Relaxed structures: Ba2Au3

In Ba2Au3, every Au atom was replaced by Cu, Zn or Pt. Each began in the structure of Ba2Au3, and the atoms and the lattice relaxed within its symmetry.

Ba2Au3 (R-3m), relaxed in LDA (VASP):
{"group": "R-3m", "cell": {"a": 4.719, "c": 22.672}, "sites": [["Au", "3a", 0, 0, 0], ["Au", "6c", 0, 0, 0.1656], ["Ba", "6c", 0, 0, 0.4123]]}

Ba2Au3 (R-3m), relaxed in BEEF-vdW (VASP):
{"group": "R-3m", "cell": {"a": 4.936, "c": 24.159}, "sites": [["Au", "3a", 0, 0, 0], ["Au", "6c", 0, 0, 0.1704], ["Ba", "6c", 0, 0, 0.4143]]}

Ba2Au3 (R-3m), relaxed in HSE06 (our DFT code):
{"group": "R-3m", "cell": {"a": 4.858, "c": 24.044}, "sites": [["Au", "3a", 0, 0, 0], ["Au", "6c", 0, 0, 0.1669], ["Ba", "6c", 0, 0, 0.4146]]}

Ba2Cu3 (R-3m), relaxed in r2SCAN (our DFT code):
{"group": "R-3m", "cell": {"a": 4.438, "c": 25.244}, "sites": [["Ba", "6c", 0, 0, 0.4146], ["Cu", "3a", 0, 0, 0], ["Cu", "6c", 0, 0, 0.1666]]}

Ba2Cu3 (R-3m), relaxed in PBEsol (our DFT code):
{"group": "R-3m", "cell": {"a": 4.369, "c": 24.581}, "sites": [["Ba", "6c", 0, 0, 0.4142], ["Cu", "3a", 0, 0, 0], ["Cu", "6c", 0, 0, 0.1664]]}

Ba2Cu3 (R-3m), relaxed in LDA (VASP):
{"group": "R-3m", "cell": {"a": 4.304, "c": 24.164}, "sites": [["Ba", "6c", 0, 0, 0.4138], ["Cu", "3a", 0, 0, 0], ["Cu", "6c", 0, 0, 0.1664]]}

Ba2Cu3 (R-3m), relaxed in BEEF-vdW (VASP):
{"group": "R-3m", "cell": {"a": 4.569, "c": 25.26}, "sites": [["Ba", "6c", 0, 0, 0.4149], ["Cu", "3a", 0, 0, 0], ["Cu", "6c", 0, 0, 0.1668]]}

Ba2Cu3 (R-3m), relaxed in r2SCAN+SOC (our DFT code):
{"group": "R-3m", "cell": {"a": 4.437, "c": 25.233}, "sites": [["Ba", "6c", 0, 0, 0.4146], ["Cu", "3a", 0, 0, 0], ["Cu", "6c", 0, 0, 0.1666]]}

Ba2Cu3 (R-3m), relaxed in HSE06 (our DFT code):
{"group": "R-3m", "cell": {"a": 4.584, "c": 24.993}, "sites": [["Ba", "6c", 0, 0, 0.4158], ["Cu", "3a", 0, 0, 0], ["Cu", "6c", 0, 0, 0.1666]]}

Ba2Zn3 (R-3m), unstable to distortion according to a learned potential, relaxed in r2SCAN (our DFT code):
{"group": "R-3m", "cell": {"a": 4.71, "c": 26.08}, "sites": [["Ba", "6c", 0, 0, 0.4181], ["Zn", "3a", 0, 0, 0], ["Zn", "6c", 0, 0, 0.166]]}

Ba2Zn3 (R-3m), unstable to distortion according to a learned potential, relaxed in PBEsol (our DFT code):
{"group": "R-3m", "cell": {"a": 4.627, "c": 25.468}, "sites": [["Ba", "6c", 0, 0, 0.4179], ["Zn", "3a", 0, 0, 0], ["Zn", "6c", 0, 0, 0.166]]}

Ba2Zn3 (R-3m), unstable to distortion according to a learned potential, relaxed in LDA (VASP):
{"group": "R-3m", "cell": {"a": 4.537, "c": 25.209}, "sites": [["Ba", "6c", 0, 0, 0.4176], ["Zn", "3a", 0, 0, 0], ["Zn", "6c", 0, 0, 0.1661]]}

Ba2Zn3 (R-3m), unstable to distortion according to a learned potential, relaxed in BEEF-vdW (VASP):
{"group": "R-3m", "cell": {"a": 4.827, "c": 26.037}, "sites": [["Ba", "6c", 0, 0, 0.4182], ["Zn", "3a", 0, 0, 0], ["Zn", "6c", 0, 0, 0.1659]]}

Ba2Zn3 (R-3m), unstable to distortion according to a learned potential, relaxed in r2SCAN+SOC (our DFT code):
{"group": "R-3m", "cell": {"a": 4.709, "c": 26.065}, "sites": [["Ba", "6c", 0, 0, 0.418], ["Zn", "3a", 0, 0, 0], ["Zn", "6c", 0, 0, 0.166]]}

Ba2Zn3 (R-3m), unstable to distortion according to a learned potential, relaxed in HSE06 (our DFT code):
{"group": "R-3m", "cell": {"a": 4.838, "c": 25.676}, "sites": [["Ba", "6c", 0, 0, 0.4186], ["Zn", "3a", 0, 0, 0], ["Zn", "6c", 0, 0, 0.166]]}

Ba2Pt3 (R-3m), relaxed in PBEsol (our DFT code):
{"group": "R-3m", "cell": {"a": 4.392, "c": 24.501}, "sites": [["Ba", "6c", 0, 0, 0.4086], ["Pt", "3a", 0, 0, 0], ["Pt", "6c", 0, 0, 0.1667]]}

Ba2Pt3 (R-3m), relaxed in LDA (VASP):
{"group": "R-3m", "cell": {"a": 4.363, "c": 24.128}, "sites": [["Ba", "6c", 0, 0, 0.4084], ["Pt", "3a", 0, 0, 0], ["Pt", "6c", 0, 0, 0.1667]]}

Ba2Pt3 (R-3m), relaxed in BEEF-vdW (VASP):
{"group": "R-3m", "cell": {"a": 4.515, "c": 25.261}, "sites": [["Ba", "6c", 0, 0, 0.4096], ["Pt", "3a", 0, 0, 0], ["Pt", "6c", 0, 0, 0.1669]]}

Ba2Pt3 (R-3m), relaxed in r2SCAN+SOC (our DFT code):
{"group": "R-3m", "cell": {"a": 4.422, "c": 25.142}, "sites": [["Ba", "6c", 0, 0, 0.4089], ["Pt", "3a", 0, 0, 0], ["Pt", "6c", 0, 0, 0.1668]]}

Ba2Pt3 (R-3m), relaxed in HSE06 (our DFT code):
{"group": "R-3m", "cell": {"a": 4.436, "c": 25.05}, "sites": [["Ba", "6c", 0, 0, 0.4094], ["Pt", "3a", 0, 0, 0], ["Pt", "6c", 0, 0, 0.1668]]}

Ba2Zn3 (R-3m), held on the lattice of Ba2Au3, relaxed in r2SCAN (our DFT code):
{"group": "R-3m", "cell": {"a": 4.816, "c": 23.949}, "sites": [["Ba", "6c", 0, 0, 0.417], ["Zn", "3a", 0, 0, 0], ["Zn", "6c", 0, 0, 0.1653]]}

Ba2Zn3 (R-3m), held on the lattice of Ba2Au3, relaxed in PBEsol (our DFT code):
{"group": "R-3m", "cell": {"a": 4.761, "c": 23.224}, "sites": [["Ba", "6c", 0, 0, 0.4167], ["Zn", "3a", 0, 0, 0], ["Zn", "6c", 0, 0, 0.1652]]}

Ba2Zn3 (R-3m), held on the lattice of Ba2Au3, relaxed in LDA (VASP):
{"group": "R-3m", "cell": {"a": 4.719, "c": 22.673}, "sites": [["Ba", "6c", 0, 0, 0.4167], ["Zn", "3a", 0, 0, 0], ["Zn", "6c", 0, 0, 0.1651]]}

Ba2Zn3 (R-3m), held on the lattice of Ba2Au3, relaxed in BEEF-vdW (VASP):
{"group": "R-3m", "cell": {"a": 4.936, "c": 24.166}, "sites": [["Ba", "6c", 0, 0, 0.4167], ["Zn", "3a", 0, 0, 0], ["Zn", "6c", 0, 0, 0.1659]]}

Ba2Zn3 (R-3m), held on the lattice of Ba2Au3, relaxed in r2SCAN+SOC (our DFT code):
{"group": "R-3m", "cell": {"a": 4.784, "c": 24.078}, "sites": [["Ba", "6c", 0, 0, 0.4168], ["Zn", "3a", 0, 0, 0], ["Zn", "6c", 0, 0, 0.1653]]}

Ba2Zn3 (R-3m), held on the lattice of Ba2Au3, relaxed in HSE06 (our DFT code):
{"group": "R-3m", "cell": {"a": 4.858, "c": 24.049}, "sites": [["Ba", "6c", 0, 0, 0.4169], ["Zn", "3a", 0, 0, 0], ["Zn", "6c", 0, 0, 0.1657]]}
